Relaxed structures: B4C

One point defect at a time was put into B4C: B vacancy (next to 5 B and 1 C); B vacancy (next to 6 B); C vacancy (2-fold site). The perfect cell has 60 atoms. Its lattice was held, and the atoms relaxed.

A neutral B vacancy (next to 5 B and 1 C) in B4C (R-3m), 60-atom cell, spin-polarized, relaxed in r2SCAN:
59
Lattice="0 -6.5061 -4.0258 -5.6344 3.253 -4.0258 5.6344 3.253 -4.0258" pbc="T T T"
B 0 -1.052 -10.719
B -0.912 0.526 -10.719
B 0.926 0.535 -10.723
C -2.817 -1.626 -8.746
C 2.81 -1.637 -8.746
C -0.013 3.252 -8.746
B -4.216 -2.434 -8.383
B -1.415 -2.431 -8.365
B 1.404 -2.423 -8.363
B 4.22 -2.437 -8.395
B -2.813 -0.01 -8.365
B -1.397 2.427 -8.363
B 0 4.874 -8.395
B 2.779 -0.038 -8.346
B 1.357 2.426 -8.346
B -0.013 -1.587 -7.737
B -1.381 0.782 -7.737
B 1.361 0.786 -7.743
C 0.001 0.001 -7.371
B 0.008 -4.282 -6.668
B -0.894 -2.696 -6.655
B 0.916 -2.705 -6.67
B -2.782 0.574 -6.655
B 2.786 0.553 -6.676
B -3.704 2.148 -6.668
B -1.885 2.146 -6.67
B 1.871 2.136 -6.676
B 3.678 2.124 -6.721
C 0 0 -5.999
C 5.624 -0.013 -6.045
C 2.8 4.877 -6.045
B -1.916 -2.214 -5.366
B 3.733 -2.161 -5.4
B -3.71 -2.142 -5.388
B 1.91 -2.146 -5.39
B -2.876 -0.552 -5.366
B 2.832 -0.586 -5.384
B -0.904 2.727 -5.39
B 0.909 2.746 -5.384
B -0.005 4.313 -5.4
C 0.212 0.122 -4.758
B 1.414 -0.809 -4.318
B 0.006 1.629 -4.318
B 0.001 -4.875 -3.723
B -1.438 -2.527 -3.692
B 1.409 -2.446 -3.694
B -2.908 0.019 -3.692
B 2.836 -0.002 -3.698
B -4.222 2.438 -3.723
B -1.414 2.443 -3.694
B 4.216 2.434 -3.746
B 1.417 2.457 -3.698
C -0.004 -3.258 -3.342
C -2.824 1.625 -3.342
C 2.825 1.631 -3.346
C 2.827 1.632 -2.021
B -0.889 -0.513 -1.449
B 0.924 -0.525 -1.389
B 0.007 1.063 -1.389

A neutral B vacancy (next to 5 B and 1 C) in B4C (R-3m), 60-atom cell, spin-polarized, relaxed in PBEsol:
59
Lattice="0 -6.4857 -4.0201 -5.6168 3.2429 -4.0201 5.6168 3.2429 -4.0201" pbc="T T T"
B 0 -1.049 -10.705
B -0.908 0.525 -10.705
B 0.923 0.533 -10.708
C -2.807 -1.621 -8.726
C 2.802 -1.632 -8.726
C -0.012 3.243 -8.726
B -4.2 -2.425 -8.37
B -1.414 -2.421 -8.352
B 4.205 -2.427 -8.383
B -2.804 -0.014 -8.352
B 0 4.855 -8.383
B 1.403 -2.414 -8.35
B 2.77 -0.041 -8.334
B -1.389 2.422 -8.35
B 1.35 2.42 -8.334
B -0.012 -1.581 -7.728
B -1.375 0.78 -7.728
B 1.356 0.783 -7.733
C 0.001 0 -7.366
B 0.007 -4.267 -6.658
B 0.913 -2.697 -6.661
B 2.776 0.553 -6.667
B -3.692 2.14 -6.658
B -1.879 2.139 -6.661
B 1.867 2.128 -6.667
B 3.666 2.117 -6.713
B -0.891 -2.687 -6.645
B -2.772 0.572 -6.645
C -0.009 -0.005 -5.994
C 5.607 -0.016 -6.036
C 2.79 4.864 -6.036
B -1.91 -2.199 -5.356
B 3.721 -2.154 -5.393
B -3.698 -2.135 -5.378
B 1.904 -2.14 -5.382
B -2.859 -0.554 -5.356
B 2.822 -0.584 -5.376
B -0.901 2.719 -5.382
B 0.905 2.736 -5.376
B -0.005 4.299 -5.393
C 0.202 0.117 -4.744
B 1.406 -0.807 -4.31
B 0.004 1.621 -4.31
B 0.001 -4.855 -3.72
B -1.429 -2.52 -3.685
B 1.402 -2.442 -3.688
B -2.897 0.022 -3.685
B 2.827 0.003 -3.693
B -4.204 2.428 -3.72
B -1.413 2.435 -3.688
B 1.416 2.447 -3.693
B 4.201 2.425 -3.743
C -0.002 -3.247 -3.346
C -2.814 1.622 -3.346
C 2.816 1.626 -3.35
C 2.819 1.628 -2.018
B -0.886 -0.512 -1.449
B 0.921 -0.522 -1.387
B 0.008 1.059 -1.387

A neutral B vacancy (next to 6 B) in B4C (R-3m), 60-atom cell, spin-polarized, relaxed in r2SCAN:
59
Lattice="0 -6.5061 -4.0258 -5.6344 3.253 -4.0258 5.6344 3.253 -4.0258" pbc="T T T"
B 0.905 0.523 -10.707
C -2.82 -1.628 -8.786
C 2.794 -1.6 -8.699
C 0.011 3.22 -8.699
B -4.225 -2.439 -8.401
B -1.431 -2.431 -8.376
B 1.405 -2.423 -8.366
B 4.224 -2.369 -8.39
B -2.821 -0.024 -8.376
B -1.396 2.428 -8.366
B 0.06 4.842 -8.39
B 2.812 -0.008 -8.35
B 1.399 2.439 -8.35
B -0.012 -1.622 -7.737
B -1.411 0.8 -7.737
B 1.393 0.804 -7.72
C -0.005 -0.003 -7.355
B 3.595 2.076 -6.756
B 0.007 -4.308 -6.68
B -0.916 -2.726 -6.676
B 0.911 -2.727 -6.678
B 4.703 -2.714 -6.72
B -2.819 0.57 -6.676
B 2.808 0.55 -6.656
B -3.727 2.16 -6.68
B -1.906 2.152 -6.678
B 1.881 2.156 -6.656
B 0.001 5.43 -6.72
C -2.778 -4.881 -5.998
C -5.616 0.035 -5.998
C -0.008 -0.005 -6.031
B -0.017 -5.383 -5.365
B -3.726 -2.151 -5.382
B -1.904 -2.156 -5.383
B 1.902 -2.16 -5.399
B 3.723 -2.17 -5.414
B -2.819 -0.571 -5.383
B 2.821 -0.593 -5.388
B -4.67 2.676 -5.365
B -0.919 2.727 -5.399
B 0.897 2.739 -5.388
B -0.017 4.31 -5.414
C -0.002 -0.001 -4.702
B -1.386 -0.8 -4.318
B 1.407 -0.813 -4.337
B -0.001 1.625 -4.337
B 4.244 2.451 -3.858
B -0.004 -4.853 -3.684
B -1.381 -2.458 -3.694
B 1.405 -2.446 -3.707
B -2.819 0.032 -3.694
B 2.823 0.008 -3.715
B -4.204 2.423 -3.684
B -1.415 2.44 -3.707
B 1.419 2.441 -3.715
C 2.834 1.636 -3.401
C 0.008 -3.226 -3.305
C -2.79 1.62 -3.305
C 2.855 1.649 -2.074

A neutral B vacancy (next to 6 B) in B4C (R-3m), 60-atom cell, spin-polarized, relaxed in PBEsol:
59
Lattice="0 -6.4857 -4.0201 -5.6168 3.2429 -4.0201 5.6168 3.2429 -4.0201" pbc="T T T"
B 0 -1.068 -10.728
B -0.924 0.534 -10.728
B 0.896 0.517 -10.688
C -2.816 -1.626 -8.789
C 2.782 -1.597 -8.672
C 0.008 3.208 -8.672
B -4.213 -2.432 -8.385
B -1.436 -2.424 -8.366
B 1.399 -2.414 -8.352
B 4.205 -2.348 -8.369
B -2.817 -0.032 -8.366
B -1.391 2.418 -8.352
B 0.069 4.816 -8.369
B 2.803 -0.011 -8.332
B 1.392 2.432 -8.332
B -0.018 -1.614 -7.728
B -1.407 0.792 -7.728
B 1.385 0.799 -7.706
C -0.008 -0.005 -7.353
B 0.004 -4.299 -6.674
B -0.917 -2.719 -6.668
B 0.905 -2.721 -6.67
B -2.813 0.566 -6.668
B -1.904 2.144 -6.67
B 3.598 2.077 -6.726
B -3.721 2.153 -6.674
B 2.801 0.553 -6.644
B 1.879 2.15 -6.644
C -2.759 -4.868 -5.984
C -5.595 0.045 -5.984
C -0.011 -0.006 -6.023
B -0.016 -5.364 -5.354
B 1.894 -2.153 -5.393
B 3.707 -2.165 -5.408
B -3.715 -2.145 -5.371
B -1.9 -2.15 -5.372
B -2.812 -0.57 -5.372
B 2.811 -0.594 -5.383
B -4.654 2.668 -5.354
B -0.917 2.716 -5.393
B 0.891 2.731 -5.383
B -0.022 4.294 -5.408
C -0.002 -0.001 -4.689
B -1.38 -0.797 -4.305
B 1.398 -0.809 -4.333
B -0.002 1.615 -4.333
B 4.235 2.445 -3.875
B -0.001 -4.829 -3.678
B -1.376 -2.449 -3.684
B 1.396 -2.44 -3.705
B -2.808 0.033 -3.684
B 2.812 0.014 -3.714
B -4.182 2.414 -3.678
B -1.415 2.429 -3.705
B 1.418 2.428 -3.714
C 2.838 1.639 -3.43
C 0.009 -3.216 -3.303
C -2.781 1.616 -3.303
C 2.874 1.659 -2.093

A neutral C vacancy (2-fold site) in B4C (R-3m), 60-atom cell, relaxed in r2SCAN:
{"group": "R-3m", "cell": {"a": 11.269, "c": 12.077}, "sites": [["B", "18h", 0.0544, 0.1087, 0.1136], ["B", "18h", 0.0801, 0.1602, 0.3591], ["B", "18h", 0.0836, 0.1673, 0.9737], ["B", "18h", 0.106, 0.553, 0.8856], ["B", "36i", 0.0008, 0.2511, 0.6928], ["B", "36i", 0.0564, 0.2765, 0.4462], ["C", "6c", 0, 0, 0.3674], ["C", "9d", 0, 0.5, 0.5], ["C", "18h", 0.0002, 0.5001, 0.6096]]}

A neutral C vacancy (2-fold site) in B4C (R-3m), 60-atom cell, relaxed in PBEsol:
{"group": "R-3m", "cell": {"a": 11.234, "c": 12.06}, "sites": [["B", "18h", 0.0543, 0.1087, 0.1136], ["B", "18h", 0.0801, 0.1601, 0.3594], ["B", "18h", 0.0838, 0.1677, 0.9738], ["B", "18h", 0.1062, 0.5531, 0.8858], ["B", "36i", 0.0011, 0.2513, 0.6926], ["B", "36i", 0.0565, 0.4464, 0.1128], ["C", "6c", 0, 0, 0.3679], ["C", "9d", 0, 0.5, 0.5], ["C", "18h", 0.0001, 0.5001, 0.6102]]}
